Relaxed structures: LiBaInCl6

One point defect at a time was put into LiBaInCl6: Cl interstitial; O interstitial; H interstitial. The perfect cell has 27 atoms. Its lattice was held, and the atoms relaxed.

LiBaInCl6 (P312), relaxed in r2SCAN+D3(BJ)-ATM:
{"group": "P312", "cell": {"a": 6.601, "c": 6.599}, "sites": [["Ba", "1d", "1/3", "2/3", 0.5], ["Cl", "6l", 0.3365, 0.0398, 0.7801], ["In", "1e", "2/3", "1/3", 0], ["Li", "1a", 0, 0, 0]]}

A neutral Cl interstitial in LiBaInCl6 (P312), 27-atom cell, spin-polarized, relaxed in HSE06:
28
Lattice="-3.3282 -5.7646 6.6509 6.6564 0 6.6509 -3.3282 5.7646 6.6509" pbc="T T T"
Cl -1.356 1.798 4.891
Cl -0.772 -2.022 5.02
Cl 2.112 0.276 5.017
Li 0.016 0.04 6.349
In -0.11 -3.778 6.75
Cl -2.318 -0.056 7.412
Cl -2.501 3.788 7.8
Cl 4.435 0.191 7.923
Cl 1.166 1.746 7.877
Cl -2.223 -3.98 8.07
Cl 0.67 -1.856 8.167
Ba -0.178 3.748 9.831
Ba 3.311 -1.909 9.858
Ba -3.335 -1.723 9.886
Cl -1.67 0.963 9.857
Cl 1.942 0.347 11.551
Cl 2.336 3.915 11.642
Cl 2.05 -3.935 11.789
Cl -0.932 -1.881 11.842
Cl -4.532 0.274 11.912
Cl -1.111 2.035 12.305
In 3.217 1.984 12.966
Li 3.247 -5.717 13.18
In -0.055 -3.811 13.183
Li -0.03 -0.033 13.37
Cl 0.82 -1.967 14.697
Cl 1.366 1.683 14.696
Cl -2.237 0.273 14.824

A neutral Cl interstitial in LiBaInCl6 (P312), 27-atom cell, spin-polarized, relaxed in PBEsol:
28
Lattice="-3.2872 -5.6936 6.5711 6.5744 0 6.5711 -3.2872 5.6936 6.5711" pbc="T T T"
Cl -1.321 1.766 4.803
Cl -0.746 -1.993 4.93
Cl 2.086 0.271 4.921
Li 0.019 0.041 6.252
In -0.114 -3.733 6.685
Cl -2.285 -0.094 7.292
Cl -2.475 3.758 7.718
Cl 4.39 0.17 7.84
Cl 1.123 1.704 7.785
Cl -2.222 -3.944 8.003
Cl 0.65 -1.8 8.088
Ba 3.271 -1.891 9.738
Cl -1.661 0.959 9.738
Ba -0.187 3.675 9.712
Ba -3.28 -1.671 9.764
Cl 1.886 0.34 11.386
Cl 2.304 3.899 11.482
Cl 2.052 -3.887 11.645
Cl -0.912 -1.828 11.686
Cl -4.491 0.26 11.768
Cl -1.063 2.026 12.183
In 3.177 1.965 12.795
Li 3.203 -5.645 13.03
In -0.056 -3.763 13.024
Li -0.027 -0.038 13.22
Cl 1.352 1.639 14.547
Cl 0.803 -1.94 14.557
Cl -2.186 0.265 14.678

A neutral Cl interstitial in LiBaInCl6 (P312), 27-atom cell, spin-polarized, relaxed in r2SCAN:
28
Lattice="-3.3159 -5.7433 6.6496 6.6318 0 6.6496 -3.3159 5.7433 6.6496" pbc="T T T"
Cl -1.354 1.77 4.854
Cl -0.744 -2.023 4.995
Cl 2.105 0.288 4.99
Li 0.011 0.044 6.324
In -0.108 -3.762 6.763
Cl -2.316 -0.088 7.373
Cl -2.48 3.77 7.79
Cl 4.415 0.174 7.915
Cl 1.138 1.732 7.864
Cl -2.226 -3.984 8.083
Cl 0.637 -1.826 8.187
Ba -0.178 3.723 9.834
Ba 3.298 -1.905 9.856
Ba -3.315 -1.706 9.876
Cl -1.67 0.964 9.856
Cl 1.901 0.363 11.523
Cl 2.337 3.922 11.632
Cl 2.058 -3.911 11.799
Cl -0.929 -1.853 11.843
Cl -4.504 0.262 11.924
Cl -1.082 2.05 12.338
In 3.204 1.974 12.95
Li 3.239 -5.699 13.182
In -0.06 -3.794 13.18
Li -0.032 -0.032 13.385
Cl 0.801 -1.967 14.721
Cl 1.379 1.655 14.716
Cl -2.208 0.289 14.858

A neutral Cl interstitial in LiBaInCl6 (P312), 27-atom cell, spin-polarized, relaxed in r2SCAN+D3(BJ)-ATM:
28
Lattice="-3.3005 -5.7167 6.5991 6.6011 0 6.5991 -3.3005 5.7167 6.5991" pbc="T T T"
Cl -1.348 1.74 4.795
Cl -0.721 -2.014 4.936
Cl 2.088 0.298 4.931
Li 0.006 0.042 6.264
In -0.104 -3.739 6.72
Cl -2.31 -0.109 7.302
Cl -2.472 3.753 7.733
Cl 1.118 1.716 7.802
Cl 4.397 0.167 7.855
Cl -2.219 -3.983 8.038
Cl 0.619 -1.802 8.143
Ba 3.285 -1.899 9.78
Ba -3.301 -1.699 9.801
Cl -1.663 0.961 9.782
Ba -0.176 3.709 9.758
Cl 1.872 0.367 11.416
Cl 2.339 3.915 11.527
Cl 2.056 -3.893 11.711
Cl -0.924 -1.828 11.755
Cl -4.485 0.262 11.833
Cl -1.06 2.055 12.257
In 3.187 1.96 12.842
Li 3.226 -5.674 13.083
In -0.064 -3.775 13.08
Li -0.032 -0.027 13.294
Cl 0.782 -1.957 14.631
Cl 1.383 1.628 14.624
Cl -2.178 0.3 14.768

A neutral O interstitial in LiBaInCl6 (P312), 27-atom cell, relaxed in HSE06:
28
Lattice="-3.3282 -5.7646 6.6509 6.6564 0 6.6509 -3.3282 5.7646 6.6509" pbc="T T T"
Cl -0.902 1.115 4.841
Cl -0.826 -2.053 5.326
Cl 2.214 0.074 5.294
O -1.806 2.439 5.261
In -0.054 -3.921 6.829
Li 6.55 0.105 6.782
Li 0.054 -0.196 6.888
Cl -2.199 0.284 7.965
Cl 1.145 1.73 8.009
Cl -2.138 -3.958 8.24
Cl 0.894 -2.036 8.245
Cl 4.45 0.356 8.182
Cl -2.632 3.875 8.247
Ba 3.415 -1.878 10.048
Ba -0.102 3.678 10.024
Ba -3.605 -1.905 10.104
Cl -0.995 -1.998 11.813
Cl 2.118 0.367 11.771
Cl 2.056 -3.917 11.922
Cl -4.661 0.229 12.015
Cl -1.352 1.614 11.954
Cl 2.216 3.982 12.016
In -0.068 -3.824 13.263
Li -0.053 -0.005 13.31
In 3.229 2.063 13.305
Cl 0.741 -1.904 14.716
Cl 1.188 1.711 14.776
Cl -2.22 0.131 14.866

A neutral O interstitial in LiBaInCl6 (P312), 27-atom cell, relaxed in PBEsol:
28
Lattice="-3.2872 -5.6936 6.5711 6.5744 0 6.5711 -3.2872 5.6936 6.5711" pbc="T T T"
Cl -0.484 1.348 4.98
O -1.81 2.397 5.039
Cl -0.841 -1.939 5.32
Cl 2.072 0.067 5.289
In 3.202 1.924 6.6
In -0.083 -3.864 6.745
Li 6.435 0.081 6.686
Li 0.055 -0.193 6.931
Cl -2.142 0.3 7.886
Cl 4.418 0.326 8.139
Cl 1.182 1.676 8.095
Cl -2.645 3.825 8.094
Cl -2.14 -3.943 8.179
Cl 0.884 -2.043 8.223
Ba 3.426 -1.959 9.913
Ba -3.54 -1.802 9.95
Ba -0.193 3.685 9.882
Cl 2.092 0.245 11.59
Cl -0.998 -1.96 11.694
Cl 1.975 -3.93 11.754
Cl -4.683 0.299 11.797
Cl -1.37 1.595 11.754
Cl 2.178 3.913 11.768
In 3.201 1.995 13.038
Li -0.047 -0.034 13.07
Cl 1.16 1.648 14.521
Cl 0.752 -1.845 14.551
Cl -2.193 0.083 14.641

A neutral O interstitial in LiBaInCl6 (P312), 27-atom cell, relaxed in r2SCAN:
28
Lattice="-3.3159 -5.7433 6.6496 6.6318 0 6.6496 -3.3159 5.7433 6.6496" pbc="T T T"
Cl -0.913 1.109 4.827
Cl 2.205 0.062 5.247
Cl -0.81 -2.048 5.345
O -1.812 2.455 5.27
Li 6.527 0.116 6.806
In -0.047 -3.912 6.869
Li 0.065 -0.206 6.857
Cl 1.118 1.736 7.939
Cl -2.184 0.27 7.964
Cl 4.424 0.37 8.17
Cl -2.133 -3.942 8.279
Cl 0.915 -2.017 8.262
Cl -2.658 3.864 8.297
Ba 3.447 -1.854 10.048
Ba -0.088 3.613 10.022
Ba -3.606 -1.872 10.095
Cl 2.095 0.393 11.737
Cl -0.976 -1.976 11.763
Cl 2.074 -3.899 11.901
Cl -1.354 1.59 11.963
Cl 2.203 3.992 12.034
Cl -4.65 0.215 12.056
In -0.066 -3.81 13.214
Li -0.055 -0.022 13.296
In 3.207 2.059 13.317
Cl 0.731 -1.9 14.696
Cl 1.171 1.671 14.788
Cl -2.198 0.114 14.897

A neutral O interstitial in LiBaInCl6 (P312), 27-atom cell, relaxed in r2SCAN+D3(BJ)-ATM:
28
Lattice="-3.3005 -5.7167 6.5991 6.6011 0 6.5991 -3.3005 5.7167 6.5991" pbc="T T T"
Cl -0.918 1.101 4.777
Cl 2.192 0.057 5.171
O -1.799 2.451 5.24
Cl -0.801 -2.041 5.314
In -0.045 -3.898 6.845
Li 0.073 -0.211 6.787
Li 6.495 0.12 6.771
Cl 1.101 1.735 7.839
Cl -2.165 0.267 7.913
Cl 4.398 0.379 8.103
Cl -2.127 -3.931 8.248
Cl 0.916 -1.995 8.216
Cl -2.675 3.851 8.273
Ba -0.082 3.564 9.943
Ba -3.595 -1.844 10.015
Ba 3.452 -1.834 9.971
Cl -0.95 -1.952 11.634
Cl 2.072 0.408 11.627
Cl 2.083 -3.888 11.791
Cl -1.355 1.566 11.872
Cl 2.188 3.987 11.949
Cl -4.636 0.206 11.988
In -0.062 -3.791 13.08
Li -0.054 -0.03 13.187
In 3.186 2.053 13.226
Cl 0.724 -1.891 14.577
Cl 1.159 1.638 14.693
Cl -2.173 0.11 14.815

A neutral H interstitial in LiBaInCl6 (P312), 27-atom cell, spin-polarized, relaxed in HSE06:
28
Lattice="-3.3282 -5.7646 6.6509 6.6564 0 6.6509 -3.3282 5.7646 6.6509" pbc="T T T"
Cl -0.862 -2.039 5.022
Cl -1.189 1.39 4.955
Cl 2.327 0.085 5.07
Li -0.048 -0.088 6.533
In -3.302 1.722 6.665
Cl -2.086 -3.981 7.926
Cl 0.896 -1.988 7.948
Cl 4.606 0.358 7.923
Cl 1.209 1.638 7.892
Cl -2.078 -0.128 8.057
Cl -2.342 4 8.912
Ba 3.291 -1.69 9.812
Ba -3.519 -2.073 9.922
H -3.007 3.828 10.05
Ba 0.602 3.644 10.141
Cl 1.895 0.418 11.597
Cl 2.068 -3.801 11.687
Cl -0.993 -1.983 11.712
Cl -4.435 0.239 11.759
Cl -1.234 1.767 11.811
Cl 2.881 4.057 11.942
Li 3.327 -5.367 12.994
In -0.051 -3.826 13.096
Li -0.062 0.094 13.302
In -3.283 1.864 13.25
Cl 0.693 -1.941 14.651
Cl -2.205 0.119 14.685
Cl 1.109 1.746 14.813

A neutral H interstitial in LiBaInCl6 (P312), 27-atom cell, spin-polarized, relaxed in PBEsol:
28
Lattice="-3.2872 -5.6936 6.5711 6.5744 0 6.5711 -3.2872 5.6936 6.5711" pbc="T T T"
Cl -1.296 1.194 4.715
Cl 2.258 0.071 4.909
Cl -0.811 -2.073 4.998
Li -0.033 -0.103 6.396
In -3.262 1.744 6.599
Cl 4.563 0.319 7.686
Cl 1.15 1.66 7.692
Cl -2.092 -3.93 7.944
Cl -2.111 -0.189 7.91
Cl 0.911 -1.881 7.956
Cl -2.335 3.837 8.851
Ba 3.339 -1.5 9.76
Ba -3.595 -2.033 9.856
H -3.012 3.665 10.044
Ba 0.586 3.489 10.055
Cl 2.084 -3.721 11.447
Cl 1.775 0.538 11.397
Cl -1.007 -1.893 11.492
Cl 2.989 4 11.652
Cl -4.319 0.209 11.763
Cl -1.225 1.764 11.772
Li 3.315 -5.279 12.813
In -0.052 -3.762 12.815
Li -0.057 0.112 13.17
In -3.213 1.84 13.283
Cl 0.709 -1.91 14.398
Cl -2.1 0.111 14.674
Cl 1.119 1.811 14.669

A neutral H interstitial in LiBaInCl6 (P312), 27-atom cell, spin-polarized, relaxed in r2SCAN:
28
Lattice="-3.3159 -5.7433 6.6496 6.6318 0 6.6496 -3.3159 5.7433 6.6496" pbc="T T T"
Cl -1.319 1.137 4.701
Cl 2.293 0.069 4.947
Cl -0.849 -2.143 5.148
Li -0.051 -0.133 6.482
In -3.259 1.758 6.624
In 0.072 -3.878 6.851
Cl 4.573 0.318 7.713
Cl 1.141 1.696 7.711
Cl -2.156 -0.162 7.987
Cl -2.112 -3.959 8.071
Cl 0.935 -1.895 8.083
Cl -2.427 3.947 8.994
Ba 3.431 -1.506 9.878
Ba -3.676 -2.034 9.968
Ba 0.563 3.492 10.142
H -3.021 3.724 10.175
Cl 2.113 -3.732 11.579
Cl -1.024 -1.94 11.579
Cl 1.814 0.525 11.573
Cl 3.008 4.04 11.716
Cl -4.312 0.144 12.033
Cl -1.241 1.793 11.969
Li 3.341 -5.315 12.941
In -0.058 -3.793 12.915
Li -0.048 0.149 13.378
Cl 0.702 -1.943 14.515
Cl 1.212 1.808 14.841
Cl -2.098 0.159 14.909

A neutral H interstitial in LiBaInCl6 (P312), 27-atom cell, spin-polarized, relaxed in r2SCAN+D3(BJ)-ATM:
28
Lattice="-3.3005 -5.7167 6.5991 6.6011 0 6.5991 -3.3005 5.7167 6.5991" pbc="T T T"
Cl -1.315 1.101 4.603
Cl 2.253 0.053 4.871
Cl -0.864 -2.194 5.14
Li -0.029 -0.139 6.386
In -3.226 1.773 6.538
In 0.076 -3.86 6.907
Cl 4.533 0.287 7.594
Cl 1.105 1.733 7.579
Cl -2.138 -0.128 7.917
Cl 0.942 -1.835 8.045
Cl -2.124 -3.913 8.088
Cl -2.456 3.913 8.927
Ba 3.449 -1.475 9.811
Ba -3.715 -1.958 9.907
Ba 0.53 3.429 10.059
H -3.037 3.668 10.111
Cl -1 -1.922 11.406
Cl 2.134 -3.717 11.467
Cl 1.788 0.551 11.454
Cl 3.029 4.039 11.517
Cl -1.264 1.769 11.916
Cl -4.259 0.03 12.152
In -0.062 -3.772 12.751
Li 3.329 -5.289 12.861
Li -0.044 0.163 13.298
Cl 0.711 -1.936 14.348
Cl 1.239 1.788 14.74
Cl -2.028 0.204 14.921
